Relaxed structures: CaMg2Zn9

One point defect at a time was put into CaMg2Zn9: Mg vacancy; Ca-on-Mg antisite; Zn vacancy (site 2 of 3). The perfect cell has 36 atoms. Its lattice was held, and the atoms relaxed.

A neutral Mg vacancy in CaMg2Zn9 (C2/m), 36-atom cell, relaxed in r2SCAN:
35
Lattice="0 3.0225 -8.3238 7.8526 -4.5337 0 -7.8526 -4.5337 0" pbc="T T T"
Ca 0 -6.044 -8.268
Zn -5.237 -3.019 -8.32
Zn 0 -3.025 -8.296
Zn 5.237 -3.019 -8.32
Zn -5.239 -0.008 -8.317
Zn 0 0.012 -8.318
Zn 5.239 -0.008 -8.317
Zn -3.895 -3.8 -6.201
Zn -1.309 -3.803 -6.181
Zn 1.309 -3.803 -6.181
Zn 3.895 -3.8 -6.201
Zn -5.25 -1.504 -6.191
Zn 0 -1.468 -6.189
Zn 5.25 -1.504 -6.191
Zn -1.292 0.769 -6.192
Zn 1.292 0.769 -6.192
Mg -2.615 -1.51 -4.767
Mg 2.615 -1.51 -4.767
Zn -5.249 -3.018 -4.171
Zn 0 -3.033 -4.164
Zn 5.249 -3.018 -4.171
Mg -2.541 -4.58 -3.601
Mg 2.541 -4.58 -3.601
Mg 0 0.086 -3.591
Zn -1.289 -6.792 -2.108
Zn 1.289 -6.792 -2.108
Zn 0 -4.559 -2.105
Zn -5.233 -4.549 -2.133
Zn 5.233 -4.549 -2.133
Zn -3.914 -2.255 -2.13
Zn -1.323 -2.255 -2.13
Zn 1.323 -2.255 -2.13
Zn 3.914 -2.255 -2.13
Ca -2.615 -4.534 -0.02
Ca 2.615 -4.534 -0.02

A neutral Mg vacancy in CaMg2Zn9 (C2/m), 36-atom cell, relaxed in PBEsol:
35
Lattice="0 3.009 -8.2814 7.8175 -4.5135 0 -7.8175 -4.5135 0" pbc="T T T"
Zn -5.213 -3.005 -8.276
Zn 0 -3.011 -8.253
Zn 5.213 -3.005 -8.276
Zn -5.214 -0.008 -8.277
Zn 0 0.012 -8.278
Zn 5.214 -0.008 -8.277
Ca 0 -6.017 -8.229
Zn -3.878 -3.782 -6.17
Zn 3.878 -3.782 -6.17
Zn -5.231 -1.495 -6.159
Zn 0 -1.462 -6.158
Zn 5.231 -1.495 -6.159
Zn -1.283 0.768 -6.16
Zn 1.283 0.768 -6.16
Zn -1.302 -3.791 -6.149
Zn 1.302 -3.791 -6.149
Mg -2.604 -1.503 -4.753
Mg 2.604 -1.503 -4.753
Zn -5.222 -3.005 -4.148
Zn 0 -3.016 -4.141
Zn 5.222 -3.005 -4.148
Mg -2.523 -4.563 -3.575
Mg 2.523 -4.563 -3.575
Mg 0 0.092 -3.565
Zn -1.283 -6.761 -2.097
Zn 1.283 -6.761 -2.097
Zn -5.205 -4.531 -2.122
Zn 0 -4.538 -2.094
Zn 5.205 -4.531 -2.122
Zn -3.893 -2.247 -2.119
Zn -1.316 -2.241 -2.118
Zn 1.316 -2.241 -2.118
Zn 3.893 -2.247 -2.119
Ca -2.603 -4.513 -0.02
Ca 2.603 -4.513 -0.02

A neutral Ca-on-Mg antisite in CaMg2Zn9 (C2/m), 36-atom cell, relaxed in r2SCAN:
36
Lattice="0 3.0225 -8.3238 7.8526 -4.5337 0 -7.8526 -4.5337 0" pbc="T T T"
Zn 0 -3.019 -8.306
Zn -2.618 1.511 -8.322
Zn 2.618 1.511 -8.322
Zn -3.912 -3.788 -6.225
Zn -1.34 -3.772 -6.205
Zn 1.34 -3.772 -6.205
Zn 3.912 -3.788 -6.225
Zn -5.22 -1.489 -6.221
Zn 0 -1.491 -6.204
Zn 5.22 -1.489 -6.221
Zn -1.3 0.727 -6.222
Zn 1.3 0.727 -6.222
Mg -2.621 -1.511 -4.789
Mg 2.621 -1.511 -4.789
Ca 0 -6.045 -4.69
Zn -5.217 -3.035 -4.173
Zn 0 -3.003 -4.159
Zn 5.217 -3.035 -4.173
Mg -2.663 -4.507 -3.558
Mg 2.663 -4.507 -3.558
Mg 0 -0.052 -3.563
Zn -1.312 -6.802 -2.081
Zn 1.312 -6.802 -2.081
Zn -5.225 -4.561 -2.122
Zn 5.225 -4.561 -2.122
Zn 0 -4.532 -2.082
Zn -3.901 -2.258 -2.121
Zn 3.901 -2.258 -2.121
Zn -1.331 -2.245 -2.116
Zn 1.331 -2.245 -2.116
Ca -2.617 -4.534 0.001
Ca 2.617 -4.534 0.001
Zn -5.232 -3.023 -0.006
Zn 0 -3.026 -0.004
Zn 5.232 -3.023 -0.006
Ca 0 0.002 -0.017

A neutral Ca-on-Mg antisite in CaMg2Zn9 (C2/m), 36-atom cell, relaxed in PBEsol:
36
Lattice="0 3.009 -8.2814 7.8175 -4.5135 0 -7.8175 -4.5135 0" pbc="T T T"
Zn 0 -3.005 -8.263
Zn -2.606 1.503 -8.278
Zn 2.606 1.503 -8.278
Zn -3.894 -3.771 -6.191
Zn -1.333 -3.758 -6.172
Zn 1.333 -3.758 -6.172
Zn 3.894 -3.771 -6.191
Zn -5.2 -1.481 -6.188
Zn 0 -1.484 -6.171
Zn 5.2 -1.481 -6.188
Zn -1.292 0.726 -6.189
Zn 1.292 0.726 -6.189
Mg -2.609 -1.504 -4.774
Mg 2.609 -1.504 -4.774
Ca 0 -6.018 -4.67
Zn -5.196 -3.02 -4.151
Zn 5.196 -3.02 -4.151
Zn 0 -2.992 -4.137
Mg -2.642 -4.492 -3.532
Mg 2.642 -4.492 -3.532
Mg 0 -0.042 -3.537
Zn -1.304 -6.771 -2.074
Zn 1.304 -6.771 -2.074
Zn -5.198 -4.541 -2.111
Zn 0 -4.515 -2.075
Zn 5.198 -4.541 -2.111
Zn -3.881 -2.251 -2.111
Zn 3.881 -2.251 -2.111
Zn -1.323 -2.232 -2.106
Zn 1.323 -2.232 -2.106
Ca -2.605 -4.514 0
Ca 2.605 -4.514 0
Zn -5.207 -3.009 -0.007
Zn 0 -3.012 -0.006
Zn 5.207 -3.009 -0.007
Ca 0 0.002 -0.013

A neutral Zn vacancy (site 2 of 3) in CaMg2Zn9 (C2/m), 36-atom cell, relaxed in r2SCAN:
35
Lattice="0 3.0225 -8.3238 7.8526 -4.5337 0 -7.8526 -4.5337 0" pbc="T T T"
Zn -2.522 -4.585 -8.321
Zn 0 -3.024 -8.318
Zn -0.096 -0.051 -8.321
Zn -2.617 1.51 -8.318
Zn -3.925 -3.776 -6.274
Zn -5.235 -1.511 -6.273
Zn 1.308 0.758 -6.274
Zn -1.318 -3.8 -6.19
Zn 1.332 -3.777 -6.194
Zn 3.903 -3.777 -6.194
Zn -0.02 -1.493 -6.195
Zn 5.255 -1.493 -6.195
Zn -1.3 0.733 -6.19
Mg 0.017 -6.055 -4.769
Mg -2.635 -1.521 -4.769
Mg 2.618 -1.49 -4.765
Zn -5.235 -3.032 -4.181
Zn 0.012 -3.017 -4.153
Zn 5.223 -3.017 -4.153
Mg -2.628 -4.544 -3.564
Mg 2.618 -4.515 -3.562
Mg 0.011 -0.01 -3.564
Zn -1.287 -6.798 -2.127
Zn 1.297 -6.783 -2.132
Zn -5.235 -4.569 -2.062
Zn -0.009 -4.553 -2.123
Zn 5.244 -4.553 -2.123
Zn -1.331 -2.265 -2.127
Zn -3.914 -2.249 -2.132
Zn 1.34 -2.249 -2.041
Zn 3.895 -2.249 -2.041
Zn 2.618 -7.454 -0.004
Ca -2.756 -4.614 -0.007
Ca 2.618 -4.374 -0.006
Ca 0.138 -0.081 -0.007

A neutral Zn vacancy (site 2 of 3) in CaMg2Zn9 (C2/m), 36-atom cell, relaxed in PBEsol:
35
Lattice="0 3.009 -8.2814 7.8175 -4.5135 0 -7.8175 -4.5135 0" pbc="T T T"
Zn -2.506 -4.567 -8.279
Zn 0 -3.011 -8.274
Zn -0.1 -0.054 -8.279
Zn -2.606 1.502 -8.274
Zn -3.91 -3.758 -6.256
Zn -5.212 -1.508 -6.254
Zn 1.304 0.756 -6.256
Zn -1.313 -3.781 -6.154
Zn 1.327 -3.764 -6.16
Zn 3.885 -3.764 -6.16
Zn -0.018 -1.484 -6.161
Zn 5.23 -1.484 -6.161
Zn -1.293 0.732 -6.154
Mg 0.017 -6.028 -4.758
Mg -2.623 -1.514 -4.758
Mg 2.606 -1.483 -4.75
Zn -5.212 -3.026 -4.163
Zn 0.019 -2.999 -4.128
Zn 5.193 -2.999 -4.128
Mg -2.617 -4.524 -3.535
Mg 2.606 -4.493 -3.533
Mg 0.011 -0.01 -3.535
Zn -1.28 -6.767 -2.118
Zn 1.29 -6.752 -2.127
Zn -0.007 -4.534 -2.114
Zn 5.219 -4.534 -2.114
Zn -1.326 -2.253 -2.118
Zn -3.896 -2.239 -2.127
Zn -5.212 -4.549 -2.041
Zn 1.335 -2.238 -2.016
Zn 3.876 -2.238 -2.016
Zn 2.606 -7.415 -0.007
Ca -2.741 -4.592 -0.008
Ca 2.606 -4.358 -0.006
Ca 0.135 -0.078 -0.008
